Relaxed structures from a DFT study of Li on Si's site in Si3N4 (P63/m)

They can include metastable forms and reference structures, such as a clean host or a free molecule. Learned potentials proposed many of the starting structures, and made any amorphous part.

A periodic cell (LiN96Si71, charge +2, atomic moments summing to 0.7 μB), relaxed in r2SCAN:
168
Lattice="0 13.1731 0 11.4083 6.5866 0 -3.8028 6.5866 -11.6244" pbc="T T T"
N -2.611 8.452 -10.9
N 3.752 10.939 -10.895
N 0.963 11.02 -10.899
Si 5.34 11.553 -10.91
Si -2.401 11.667 -10.898
Si 2.385 12.009 -10.898
N 5.222 13.294 -10.891
N -2.365 13.406 -10.894
N 1.394 15.145 -10.895
N 7.396 15.345 -10.906
Si -0.198 15.83 -10.888
N 4.967 17.532 -10.89
N -2.828 17.637 -10.886
N 0.016 17.552 -10.884
Si 1.61 18.24 -10.895
Si -1.354 18.576 -10.906
Si 6.424 18.571 -10.896
N 1.366 19.96 -10.898
N 5.163 21.727 -10.896
Si 3.558 22.394 -10.904
Li 7.563 12.974 -10.039
N 6.737 15.115 -9.639
N -1.505 6.372 -9.452
N -0.049 8.783 -9.484
Si 0.141 10.517 -9.465
N -1.485 11.151 -9.48
N 6.259 11.231 -9.453
Si 5.125 14.276 -9.484
N 3.824 15.372 -9.457
Si 4.055 17.099 -9.459
N 2.464 17.802 -9.451
Si -1.609 8.104 -9.413
N 2.756 8.747 -9.443
N 2.405 12.966 -9.448
Si -2.41 14.321 -9.434
Si 2.212 14.692 -9.438
N -1.021 15.358 -9.431
N 6.218 19.535 -9.445
Si 1.355 20.91 -9.448
Si 5.999 21.248 -9.45
N 7.596 21.924 -9.445
Si 7.821 23.606 -9.429
Si 7.425 15.832 -8.058
N 7.574 17.537 -8.104
Si -1.387 5.411 -7.975
N -2.432 8.532 -7.983
Si 3.58 9.244 -7.994
N 0.966 11.008 -8.017
N 3.788 10.968 -8.005
Si -2.238 11.646 -8.004
Si 5.38 11.636 -7.985
Si 2.395 12.005 -8
N -2.39 13.368 -7.982
N 5.234 13.379 -8.018
N 1.377 15.143 -7.99
Si -0.21 15.845 -7.971
N 0.003 17.565 -7.998
N 4.826 17.555 -7.984
Si 1.601 18.241 -7.995
Si 6.203 18.598 -7.996
N 1.375 19.964 -7.998
N 5.169 21.715 -8
N 8.612 24.158 -7.989
N -0.012 8.775 -6.552
N -1.413 11.18 -6.551
Si 5.176 14.327 -6.552
N 6.585 15.341 -6.614
N -1.423 6.364 -6.532
Si 1.374 7.737 -6.537
Si -1.591 8.087 -6.518
N 2.776 8.756 -6.538
Si 0.184 10.495 -6.548
Si 7.804 10.481 -6.526
N 6.222 11.197 -6.54
N 2.383 12.952 -6.547
Si 2.198 14.677 -6.533
N -1.022 15.348 -6.513
N 3.79 15.355 -6.542
Si 3.997 17.073 -6.532
N 2.419 17.789 -6.535
N 6.191 19.535 -6.542
Si 8.986 20.907 -6.524
Si 6.006 21.263 -6.541
N 7.598 21.94 -6.54
N -0.011 4.382 -5.054
Si 1.579 5.065 -5.079
Si -1.395 5.416 -5.072
N 1.4 6.788 -5.084
N 5.174 8.543 -5.087
Si 3.589 9.249 -5.082
N 0.997 10.993 -5.097
N 3.797 10.968 -5.085
N 8.615 10.979 -5.078
Si 5.387 11.649 -5.081
Si 2.409 12.001 -5.093
N 5.212 13.377 -5.101
N 1.36 15.126 -5.077
N 8.963 15.123 -5.086
Si 7.384 15.838 -5.119
N 4.799 17.571 -5.075
N 7.588 17.555 -5.12
Si 9.18 18.233 -5.089
Si 6.202 18.59 -5.084
N 9.022 19.962 -5.065
Si -0.219 15.84 -5.045
N 6.574 15.344 -3.658
N -1.019 2.173 -3.553
N 2.392 4.6 -3.616
N 6.183 6.363 -3.628
Si 1.378 7.739 -3.63
Si 6.008 8.09 -3.634
N -0.012 8.772 -3.633
N 2.783 8.758 -3.624
N 7.6 8.767 -3.619
Si 0.195 10.489 -3.64
Si 7.808 10.484 -3.623
N 6.232 11.205 -3.627
N 2.388 12.95 -3.636
N 9.991 12.953 -3.623
Si 5.175 14.321 -3.64
Si 2.208 14.669 -3.643
Si 9.804 14.68 -3.626
N 3.789 15.359 -3.62
Si 3.983 17.079 -3.621
N 10.013 17.773 -3.635
Si 8.985 20.911 -3.61
N 4.765 4.417 -2.153
Si 1.567 5.068 -2.163
Si 6.192 5.417 -2.174
N 1.407 6.789 -2.173
N 5.19 8.554 -2.173
Si 3.601 9.255 -2.175
N 1.006 10.995 -2.183
N 3.814 10.972 -2.161
N 8.635 10.97 -2.172
Si 5.409 11.652 -2.169
Si 2.422 11.996 -2.191
Si 10.009 12.018 -2.165
N 5.19 13.377 -2.18
N 1.365 15.112 -2.182
N 8.963 15.124 -2.172
Si 7.377 15.831 -2.192
N 7.581 17.553 -2.183
Si 9.178 18.217 -2.185
N 9.041 19.959 -2.151
Si -0.178 2.665 -2.106
N -0.028 4.373 -2.071
Si 2.182 14.659 -0.757
Si 3.939 3.923 -0.706
N 2.318 4.569 -0.688
N 6.205 6.375 -0.723
Si 8.966 7.682 -0.684
Si 1.386 7.75 -0.725
Si 6.029 8.103 -0.727
N -0.004 8.781 -0.718
N 2.787 8.772 -0.718
N 7.644 8.773 -0.703
Si 0.198 10.488 -0.738
Si 7.864 10.501 -0.7
N 6.271 11.21 -0.71
N 2.375 12.948 -0.723
N 10.026 12.96 -0.718
Si 5.147 14.324 -0.729
Si 9.812 14.681 -0.721
N 6.552 15.336 -0.738
N 3.741 15.365 -0.685
N 10.011 17.757 -0.729
N 10.516 8.614 -0.515

A periodic cell (LiN48Si35, charge +3), relaxed in HSE06:
84
Lattice="3.8028 -6.5866 5.8122 -7.6055 0 5.8122 -3.8028 -6.5866 -5.8122" pbc="T T T"
Li -3.869 -6.436 -5.049
N -2.789 -8.73 -2.168
N -6.174 -6.331 -2.209
N -2.424 -4.517 -2.202
Si -3.631 -9.248 -0.75
Si -6.229 -5.399 -0.752
N -4.841 -4.347 -0.814
N -5.188 -8.522 -0.731
N -9.02 -6.76 -0.723
N -1.484 -6.689 -0.742
Si -1.6 -4.931 -0.75
N -1.395 -1.936 -0.741
N -0.886 -11.093 -0.543
N -0.211 -10.623 0.726
N -2.839 -8.705 0.726
Si -6.011 -8.067 0.729
Si -8.949 -7.702 0.733
Si -1.916 -7.338 0.725
N -6.182 -6.342 0.709
N -2.458 -4.576 0.718
Si -4.064 -3.883 0.684
N -3.85 -2.174 0.68
Si -2.264 -1.55 0.717
N -7.597 -8.746 0.77
N -0.89 -11.094 1.991
Si -2.411 -12 2.14
Si -5.388 -11.617 2.183
N -3.78 -10.953 2.166
Si -3.629 -9.248 2.202
N -5.194 -8.515 2.204
N -9.025 -6.763 2.2
N -1.484 -6.69 2.19
Si -6.238 -5.401 2.163
Si 1.397 -5.328 2.234
Si -9.236 -5.036 2.179
Si -1.603 -4.931 2.197
N -7.642 -4.372 2.152
N -4.849 -4.359 2.167
N 0.005 -4.329 2.17
Si -7.343 -2.686 2.201
Si 0.208 -2.616 2.182
N -1.385 -1.938 2.165
Si -0.209 -10.44 3.519
N -0.004 -8.718 3.466
N -6.207 -11.139 3.64
N -2.762 -8.761 3.614
Si -6.03 -8.038 3.65
Si 1.58 -8.04 3.62
Si -1.395 -7.703 3.617
N -6.22 -6.321 3.643
N -2.431 -4.536 3.647
Si -4.027 -3.851 3.631
N -6.571 -2.147 3.64
N -3.803 -2.142 3.623
Si -2.217 -1.475 3.626
Si -5.176 -1.111 3.627
Si -7.78 -10.453 3.746
Si -8.998 -7.714 3.651
N 1.423 -6.313 3.652
N -7.609 -8.731 3.807
Si -5.427 -11.629 5.086
N -3.832 -10.96 5.109
Si -3.541 -9.276 5.067
N -5.114 -8.482 5.073
N -1.414 -6.755 5.066
Si 1.396 -5.407 5.134
Si -6.219 -5.336 5.066
Si -1.597 -5.026 5.088
N 0.021 -4.369 5.101
N -7.605 -4.324 5.1
N -4.815 -4.346 5.109
Si -7.396 -2.611 5.082
N -6.419 -11.332 6.538
N -2.821 -8.7 6.537
Si -5.432 -7.778 6.543
Si -1.4 -7.689 6.53
N 1.439 -6.403 6.538
N -2.423 -4.585 6.548
N -6.636 -2.031 6.541
N -6.15 -6.286 6.558
Si -3.998 -3.871 6.581
N -5.117 -8.486 8.008
N -1.411 -6.751 7.986
N -4.803 -4.333 8.074

A periodic cell (LiN48Si35, charge +2, net moment 1 μB), relaxed in HSE06:
84
Lattice="3.8028 -6.5866 5.8122 -7.6055 0 5.8122 -3.8028 -6.5866 -5.8122" pbc="T T T"
Li -3.845 -6.724 -4.242
N -2.772 -8.717 -2.187
Si -6.003 -8.046 -2.178
N -6.183 -6.303 -2.214
N -2.43 -4.57 -2.178
Si -6.255 -5.354 -0.753
N -4.84 -4.351 -0.818
N -1.417 -1.942 -0.756
Si -3.543 -9.187 -0.703
N -5.142 -8.483 -0.726
N -9.029 -6.741 -0.746
N -1.375 -6.731 -0.733
Si -1.579 -5.011 -0.717
N -0.876 -11.068 -0.526
N -0.203 -10.961 0.702
N -7.592 -8.719 0.745
N -2.643 -8.731 0.727
Si -5.999 -8.03 0.717
Si -8.962 -7.695 0.702
Si -1.174 -7.706 0.72
N -6.223 -6.305 0.7
N -2.439 -4.548 0.713
Si -4.043 -3.879 0.681
N -3.85 -2.164 0.687
Si -2.263 -1.548 0.699
N -0.856 -11.164 1.96
Si -2.472 -11.998 2.126
N -7.653 -4.317 2.127
Si -5.376 -11.587 2.152
N -3.774 -10.897 2.161
Si -3.559 -9.165 2.156
N -5.162 -8.479 2.166
N -9.109 -6.729 2.158
N -1.381 -6.74 2.169
Si -6.243 -5.354 2.156
Si 1.401 -5.36 2.187
Si -9.214 -4.994 2.199
Si -1.601 -5.026 2.162
N -0.003 -4.351 2.174
N -4.838 -4.343 2.156
Si 0.223 -2.668 2.183
N -1.335 -1.86 2.159
N -0.041 -8.738 3.508
N -6.221 -11.147 3.609
Si -0.182 -10.449 3.551
N -2.818 -8.696 3.646
Si 1.561 -8.054 3.599
Si -6.015 -8.021 3.623
Si -8.995 -7.676 3.639
Si -1.414 -7.676 3.618
N -6.215 -6.299 3.614
N 1.448 -6.315 3.645
N -2.418 -4.547 3.616
Si -4.011 -3.847 3.616
N -6.633 -2.088 3.594
N -3.795 -2.126 3.615
Si -5.196 -1.103 3.598
Si -7.769 -10.427 3.692
N -7.615 -8.716 3.702
Si -5.419 -11.615 5.042
N -3.859 -10.909 5.104
Si -3.664 -9.176 5.09
N -5.281 -8.517 5.104
N -1.388 -6.726 5.068
Si 1.37 -5.418 5.115
Si -6.214 -5.343 5.076
Si -1.574 -4.996 5.065
N -7.604 -4.314 5.071
N -4.818 -4.315 5.087
N 0.044 -4.328 5.094
Si -7.417 -2.605 5.055
N -6.419 -11.239 6.521
N -2.835 -8.672 6.522
Si -6.202 -8.007 6.52
Si -1.414 -7.681 6.516
N 1.426 -6.394 6.531
N -6.151 -6.267 6.536
N -2.411 -4.548 6.525
N -6.637 -2.043 6.531
Si -4.001 -3.853 6.557
N -5.291 -8.536 7.937
Si -3.661 -9.17 7.954
N -1.386 -6.724 7.968
N -4.813 -4.318 8.055

A periodic cell (LiN48Si35, charge +1, net moment 2 μB), relaxed in HSE06:
84
Lattice="3.8028 -6.5866 5.8122 -7.6055 0 5.8122 -3.8028 -6.5866 -5.8122" pbc="T T T"
N -2.81 -8.73 -2.18
N -2.4 -4.507 -2.175
N -6.299 -6.412 -2.149
N -1.108 -11.039 -0.842
Si -3.627 -9.294 -0.759
N -5.195 -8.556 -0.728
N -9.069 -6.723 -0.703
N -1.498 -6.714 -0.748
Si -6.19 -5.437 -0.734
Si -1.591 -4.949 -0.73
N -4.8 -4.406 -0.707
N -1.377 -1.967 -0.726
Li -0.383 -11.768 0.715
N -7.63 -8.756 0.742
N -2.864 -8.718 0.719
Si -6.024 -8.107 0.725
Si -8.992 -7.7 0.733
Si -1.95 -7.353 0.722
N -6.193 -6.378 0.73
N -2.44 -4.619 0.742
Si -4.028 -3.885 0.73
N -3.796 -2.175 0.715
Si -2.211 -1.489 0.728
Si -2.439 -12.003 2.216
Si -5.433 -11.63 2.157
N -3.846 -10.981 2.166
Si -3.616 -9.295 2.201
N -5.189 -8.549 2.183
N -9.059 -6.733 2.182
N -1.486 -6.726 2.189
Si -6.2 -5.435 2.176
Si 1.371 -5.438 2.194
Si -1.591 -4.966 2.214
N -7.563 -4.369 2.199
N -4.821 -4.399 2.184
N 0.01 -4.366 2.172
Si -7.304 -2.665 2.207
Si 0.206 -2.645 2.177
N -1.393 -1.976 2.183
N -1.085 -11.069 2.29
Si -9.14 -5.01 2.257
N 0.003 -8.776 3.53
N -6.232 -11.127 3.612
Si -0.263 -10.504 3.581
N -2.756 -8.757 3.603
Si -6.026 -8.1 3.625
Si 1.583 -8.101 3.635
Si -9.014 -7.729 3.635
Si -1.362 -7.738 3.618
N -6.225 -6.376 3.631
N 1.293 -6.41 3.608
N -2.452 -4.575 3.645
Si -4.045 -3.893 3.645
Si -2.237 -1.522 3.639
Si -5.174 -1.108 3.645
Si -7.882 -10.505 3.67
N -7.626 -8.75 3.712
N -6.546 -2.164 3.666
N -3.829 -2.184 3.651
Si -5.341 -11.592 4.992
N -5.072 -8.491 5.039
N -3.762 -10.955 5.074
Si -3.506 -9.256 5.065
N -1.428 -6.79 5.071
Si -6.238 -5.443 5.085
Si 1.355 -5.409 5.052
Si -1.629 -5.064 5.09
N -7.589 -4.369 5.108
N -4.843 -4.423 5.091
N -0.053 -4.395 5.085
Si -7.384 -2.644 5.098
N -6.12 -10.959 6.534
N -6.725 -9.788 6.542
N -2.748 -8.762 6.541
Si -5.74 -8.083 6.54
Si -1.364 -7.714 6.537
N -6.262 -6.459 6.536
N 1.423 -6.362 6.537
N -2.467 -4.604 6.526
Si -4.042 -3.896 6.538
N -6.595 -2.125 6.547
N -5.06 -8.485 8.036
N -1.436 -6.77 7.992
N -4.837 -4.416 7.963

A periodic cell (LiN48Si35, net moment 3 μB), relaxed in HSE06:
84
Lattice="3.8028 -6.5866 5.8122 -7.6055 0 5.8122 -3.8028 -6.5866 -5.8122" pbc="T T T"
N -2.803 -8.752 -2.176
N -6.21 -6.407 -2.166
N -2.42 -4.625 -2.179
N -1.086 -11.044 -0.848
Si -3.585 -9.299 -0.724
N -5.173 -8.568 -0.723
N -9.008 -6.807 -0.736
N -1.442 -6.781 -0.729
Si -6.197 -5.437 -0.723
Si -1.587 -5.058 -0.713
N -4.796 -4.421 -0.687
N -1.39 -1.972 -0.743
Li -0.242 -10.511 0.696
N -7.598 -8.775 0.733
N -2.795 -8.761 0.732
N 0.026 -8.638 0.736
Si -6.007 -8.107 0.726
Si -8.982 -7.748 0.726
Si -1.429 -7.704 0.731
N -6.188 -6.38 0.732
N -2.412 -4.599 0.737
Si -3.998 -3.911 0.747
N -3.802 -2.198 0.705
Si -2.213 -1.515 0.72
Si -2.497 -12.053 2.185
Si -5.418 -11.654 2.166
N -3.828 -10.973 2.168
Si -3.61 -9.262 2.174
N -5.189 -8.552 2.189
N -9.009 -6.814 2.193
N -1.45 -6.776 2.188
Si -6.199 -5.437 2.186
Si 1.412 -5.404 2.19
Si -9.142 -5.097 2.214
Si -1.579 -5.047 2.188
N -7.576 -4.389 2.207
N -4.807 -4.413 2.187
N 0.011 -4.385 2.178
Si -7.386 -2.673 2.179
Si 0.212 -2.671 2.179
N -1.377 -1.977 2.174
N -1.089 -11.055 2.317
N -6.212 -11.193 3.621
N -2.781 -8.78 3.622
N -0.018 -8.797 3.555
Si -6.019 -8.104 3.646
Si 1.583 -8.106 3.609
Si -1.396 -7.736 3.622
N -6.186 -6.375 3.643
N 1.343 -6.412 3.598
N -2.423 -4.608 3.634
Si -4.003 -3.905 3.632
N -6.59 -2.167 3.629
N -3.801 -2.195 3.616
Si -2.205 -1.54 3.636
Si -5.182 -1.161 3.62
Si -7.836 -10.528 3.67
Si -0.2 -10.51 3.671
N -7.605 -8.78 3.71
Si -8.998 -7.76 3.651
Si -5.35 -11.676 5.038
N -3.771 -10.978 5.06
Si -3.58 -9.266 5.083
N -5.164 -8.556 5.089
N -1.428 -6.804 5.077
Si -6.206 -5.403 5.085
Si 1.399 -5.428 5.059
Si -1.598 -5.073 5.085
N -7.605 -4.382 5.084
N -4.82 -4.375 5.069
N -0.021 -4.414 5.092
Si -7.401 -2.663 5.081
N -6.082 -11.249 6.538
N -2.778 -8.771 6.538
Si -5.961 -8.035 6.535
Si -1.378 -7.744 6.529
N 1.386 -6.39 6.539
N -6.112 -6.322 6.534
N -2.442 -4.627 6.528
Si -4.014 -3.905 6.532
N -6.597 -2.159 6.534
N -5.172 -8.565 7.98
N -1.404 -6.795 7.982
N -4.804 -4.381 7.974

A periodic cell (LiN48Si35, charge -1, net moment 2 μB), relaxed in HSE06:
84
Lattice="3.8028 -6.5866 5.8122 -7.6055 0 5.8122 -3.8028 -6.5866 -5.8122" pbc="T T T"
N -2.804 -8.746 -2.178
N -6.26 -6.417 -2.157
N -2.399 -4.598 -2.169
N -1.094 -11.03 -0.852
Si -3.587 -9.293 -0.724
N -5.18 -8.573 -0.724
N -9.021 -6.81 -0.737
N -1.436 -6.775 -0.727
Si -6.196 -5.439 -0.737
Si -1.584 -5.047 -0.72
N -4.79 -4.432 -0.699
N -1.386 -1.971 -0.738
Li -0.274 -10.506 0.728
N -7.6 -8.774 0.731
N -2.811 -8.743 0.728
N 0.023 -8.629 0.73
Si -6.003 -8.109 0.729
Si -8.983 -7.742 0.728
Si -1.435 -7.706 0.732
N -6.192 -6.383 0.732
N -2.405 -4.601 0.738
Si -3.998 -3.918 0.728
N -3.804 -2.203 0.712
Si -2.218 -1.505 0.721
Si -2.406 -12.02 2.19
Si -5.402 -11.658 2.167
N -3.823 -10.994 2.167
Si -3.587 -9.292 2.18
N -5.181 -8.564 2.189
N -9.01 -6.811 2.196
N -1.445 -6.777 2.188
Si -6.201 -5.437 2.18
Si 1.415 -5.405 2.195
Si -9.159 -5.09 2.22
Si -1.576 -5.051 2.189
N -7.579 -4.393 2.205
N -4.804 -4.419 2.179
N 0.014 -4.382 2.181
Si -7.389 -2.678 2.18
Si 0.206 -2.664 2.181
N -1.383 -1.973 2.177
N -1.086 -11.051 2.304
N -6.213 -11.199 3.62
Si -0.232 -10.543 3.598
N -2.798 -8.752 3.632
N -0.012 -8.8 3.575
Si -6.012 -8.108 3.641
Si 1.572 -8.113 3.616
Si -1.386 -7.751 3.623
N -6.18 -6.377 3.64
N 1.353 -6.41 3.601
N -2.423 -4.614 3.634
Si -4.002 -3.912 3.625
N -6.59 -2.175 3.631
N -3.806 -2.205 3.616
Si -2.216 -1.528 3.638
Si -5.181 -1.164 3.619
Si -7.832 -10.525 3.672
N -7.602 -8.776 3.7
Si -8.996 -7.756 3.654
Si -5.355 -11.676 5.041
N -3.777 -10.977 5.066
Si -3.583 -9.265 5.081
N -5.167 -8.55 5.093
N -1.427 -6.808 5.078
Si -6.201 -5.406 5.084
Si 1.401 -5.429 5.069
Si -1.593 -5.078 5.086
N -7.593 -4.383 5.094
N -4.813 -4.381 5.069
N -0.02 -4.409 5.087
Si -7.402 -2.663 5.085
N -6.075 -11.224 6.538
N -2.781 -8.773 6.538
Si -5.965 -8.036 6.539
Si -1.377 -7.748 6.531
N 1.371 -6.392 6.534
N -6.103 -6.319 6.537
N -2.439 -4.631 6.527
Si -4.008 -3.906 6.533
N -6.594 -2.16 6.537
N -5.169 -8.558 7.982
N -1.429 -6.804 7.982
N -4.802 -4.378 7.974

A periodic cell (LiN48Si35, charge -2, net moment 1 μB), relaxed in HSE06:
84
Lattice="3.8028 -6.5866 5.8122 -7.6055 0 5.8122 -3.8028 -6.5866 -5.8122" pbc="T T T"
N -2.8 -8.731 -2.185
N -6.241 -6.424 -2.163
N -2.401 -4.603 -2.183
N -1.143 -10.977 -0.865
Si -3.571 -9.297 -0.73
N -5.168 -8.579 -0.727
N -8.983 -6.811 -0.742
N -1.426 -6.778 -0.727
Si -6.195 -5.436 -0.743
Si -1.58 -5.051 -0.743
N -4.776 -4.439 -0.698
N -1.375 -1.967 -0.736
Li -0.242 -10.585 0.729
N -7.59 -8.779 0.728
N -2.813 -8.736 0.727
N 0.024 -8.658 0.731
Si -5.997 -8.11 0.726
Si -8.97 -7.725 0.726
Si -1.419 -7.72 0.725
N -6.175 -6.386 0.729
N -2.395 -4.606 0.73
Si -3.991 -3.926 0.726
N -3.795 -2.207 0.711
Si -2.211 -1.502 0.721
Si -9.189 -5.065 2.144
Si -2.412 -12.013 2.192
Si -5.412 -11.663 2.188
N -3.834 -10.998 2.158
Si -3.578 -9.3 2.181
N -5.172 -8.566 2.185
N -8.973 -6.812 2.198
N -1.435 -6.783 2.183
Si -6.206 -5.437 2.181
Si 1.422 -5.407 2.195
Si -1.568 -5.058 2.183
N -7.564 -4.397 2.224
N -4.793 -4.429 2.179
N 0.019 -4.383 2.184
Si -7.38 -2.692 2.184
Si 0.219 -2.664 2.177
N -1.375 -1.98 2.173
N -1.137 -10.999 2.319
N -6.223 -11.213 3.635
Si -0.226 -10.544 3.59
N -0.002 -8.797 3.58
N -2.798 -8.741 3.632
Si -5.998 -8.111 3.642
Si 1.582 -8.112 3.616
Si -1.38 -7.754 3.622
Si -8.978 -7.747 3.643
N -6.163 -6.38 3.641
N 1.358 -6.409 3.605
N -2.421 -4.624 3.631
Si -3.999 -3.916 3.623
N -6.577 -2.175 3.636
N -3.793 -2.213 3.611
Si -2.207 -1.531 3.636
Si -5.166 -1.161 3.63
Si -7.829 -10.524 3.682
N -7.589 -8.777 3.703
N -3.76 -10.984 5.044
Si -5.386 -11.651 5.119
Si -3.577 -9.282 5.081
N -5.149 -8.54 5.09
N -1.423 -6.812 5.081
Si -6.201 -5.417 5.088
Si 1.395 -5.417 5.066
Si -1.599 -5.084 5.09
N -7.587 -4.384 5.099
N -4.811 -4.388 5.069
N -0.033 -4.409 5.086
Si -7.39 -2.665 5.086
N -6.096 -11.232 6.539
N -2.773 -8.777 6.54
Si -5.964 -8.067 6.54
Si -1.372 -7.753 6.536
N 1.381 -6.387 6.53
N -6.106 -6.334 6.542
N -2.444 -4.644 6.533
Si -4.005 -3.906 6.532
N -6.582 -2.157 6.536
N -5.148 -8.54 7.992
N -1.421 -6.808 7.985
N -4.796 -4.381 7.971

A periodic cell (LiN48Si35, charge -3), relaxed in HSE06:
84
Lattice="3.8028 -6.5866 5.8122 -7.6055 0 5.8122 -3.8028 -6.5866 -5.8122" pbc="T T T"
N -2.801 -8.737 -2.182
N -6.251 -6.423 -2.163
N -2.4 -4.59 -2.184
N -1.143 -10.978 -0.872
Si -3.568 -9.289 -0.719
N -5.176 -8.577 -0.728
N -8.992 -6.808 -0.744
N -1.449 -6.773 -0.733
Si -6.202 -5.434 -0.74
Si -1.589 -5.06 -0.741
N -4.779 -4.45 -0.691
N -1.372 -1.962 -0.733
Li -0.254 -10.503 0.732
N -7.598 -8.778 0.705
N -2.806 -8.733 0.727
N 0.017 -8.635 0.74
Si -6.002 -8.111 0.728
Si -1.35 -7.753 0.728
Si -8.977 -7.72 0.729
N -6.186 -6.386 0.731
N -2.394 -4.59 0.734
Si -3.992 -3.924 0.728
N -3.799 -2.202 0.736
Si -2.213 -1.499 0.72
Si -9.2 -5.058 2.139
Si -2.407 -12.004 2.193
Si -5.414 -11.657 2.19
N -3.836 -10.995 2.158
Si -3.574 -9.289 2.172
N -5.174 -8.565 2.182
N -8.985 -6.803 2.197
N -1.463 -6.777 2.194
Si -6.214 -5.436 2.185
Si 1.418 -5.423 2.182
Si -1.575 -5.068 2.185
N -7.569 -4.393 2.222
N -4.796 -4.432 2.179
N 0.016 -4.385 2.185
Si -7.398 -2.683 2.181
Si 0.217 -2.667 2.182
N -1.376 -1.975 2.173
N -1.129 -11.002 2.33
N -6.228 -11.208 3.636
Si -0.227 -10.529 3.6
N -7.597 -8.78 3.613
N -2.797 -8.748 3.632
Si -6.011 -8.12 3.645
Si 1.571 -8.119 3.612
Si -1.38 -7.755 3.622
Si -8.976 -7.745 3.646
N -6.172 -6.383 3.64
N 1.348 -6.411 3.604
N -2.422 -4.609 3.636
Si -4.004 -3.916 3.623
N -6.576 -2.18 3.635
N -3.8 -2.211 3.608
Si -2.211 -1.53 3.636
Si -5.174 -1.158 3.63
Si -7.836 -10.51 3.673
N -0.009 -8.796 3.675
N -3.766 -10.981 5.044
Si -5.395 -11.645 5.123
Si -3.595 -9.271 5.078
N -5.155 -8.54 5.087
N -1.435 -6.804 5.087
Si -6.204 -5.426 5.092
Si 1.398 -5.416 5.061
Si -1.599 -5.078 5.091
N -7.592 -4.386 5.098
N -4.815 -4.386 5.066
N -0.032 -4.407 5.088
Si -7.394 -2.667 5.085
N -6.113 -11.231 6.537
N -2.775 -8.783 6.538
Si -6.05 -8.108 6.54
Si -1.382 -7.754 6.535
N 1.377 -6.383 6.532
N -6.097 -6.338 6.535
N -2.447 -4.638 6.534
Si -4.013 -3.906 6.532
N -6.583 -2.163 6.538
N -5.151 -8.537 7.994
N -1.429 -6.804 7.984
N -4.805 -4.386 7.967

A periodic cell (LiN48Si35, charge +1), relaxed in HSE06:
84
Lattice="3.8028 -6.5866 5.8122 -7.6055 0 5.8122 -3.8028 -6.5866 -5.8122" pbc="T T T"
Li -3.882 -6.461 -5.016
N -2.772 -8.705 -2.177
Si -6.004 -8.046 -2.167
N -6.195 -6.312 -2.196
N -2.431 -4.574 -2.173
N -4.839 -4.358 -0.801
Si -3.535 -9.188 -0.695
N -5.139 -8.487 -0.714
N -9.011 -6.755 -0.735
N -1.369 -6.731 -0.721
Si -6.256 -5.36 -0.742
Si -1.584 -5.015 -0.717
N -1.411 -1.922 -0.74
N -0.872 -11.119 -0.552
N -0.201 -10.68 0.727
N -2.635 -8.729 0.739
Si -5.992 -8.037 0.731
Si -8.944 -7.699 0.724
Si -1.153 -7.704 0.735
N -6.216 -6.312 0.715
N -2.437 -4.549 0.721
Si -4.045 -3.887 0.689
N -3.86 -2.169 0.696
Si -2.275 -1.546 0.721
N -7.581 -8.734 0.752
N -0.875 -11.136 2
Si -2.422 -11.991 2.143
N -7.658 -4.326 2.149
Si -5.365 -11.592 2.176
N -3.763 -10.912 2.172
Si -3.55 -9.182 2.168
N -5.157 -8.49 2.181
N -9.01 -6.751 2.182
N -1.379 -6.73 2.184
Si -6.252 -5.362 2.172
Si 1.399 -5.346 2.198
Si -9.233 -5.027 2.191
Si -1.59 -5.012 2.172
N -4.839 -4.353 2.169
N 0.003 -4.322 2.179
Si 0.21 -2.619 2.19
N -1.374 -1.898 2.172
Si -0.198 -10.465 3.542
N -0.045 -8.741 3.529
N -6.213 -11.153 3.628
Si 1.55 -8.051 3.61
Si -6.017 -8.037 3.641
Si -1.414 -7.677 3.63
N -6.202 -6.308 3.632
N 1.429 -6.313 3.647
N -2.416 -4.552 3.631
Si -4.007 -3.854 3.626
N -6.637 -2.09 3.603
N -3.797 -2.136 3.627
Si -5.192 -1.109 3.613
Si -7.779 -10.451 3.726
N -7.61 -8.734 3.729
N -2.823 -8.692 3.661
Si -8.98 -7.682 3.651
Si -5.429 -11.621 5.079
N -3.855 -10.915 5.114
Si -3.669 -9.185 5.104
N -5.286 -8.526 5.126
N -1.395 -6.731 5.083
Si 1.39 -5.403 5.121
Si -6.21 -5.347 5.089
Si -1.569 -4.999 5.081
N -7.604 -4.317 5.082
N -4.813 -4.32 5.098
N 0.042 -4.329 5.104
Si -7.417 -2.611 5.064
N -6.43 -11.372 6.54
N -2.843 -8.676 6.537
Si -6.225 -8.004 6.536
Si -1.423 -7.685 6.53
N 1.427 -6.393 6.537
N -6.139 -6.258 6.55
N -2.404 -4.558 6.543
N -6.639 -2.024 6.53
Si -3.992 -3.866 6.573
N -5.301 -8.539 7.949
Si -3.673 -9.183 7.967
N -1.393 -6.733 7.982
N -4.805 -4.325 8.063
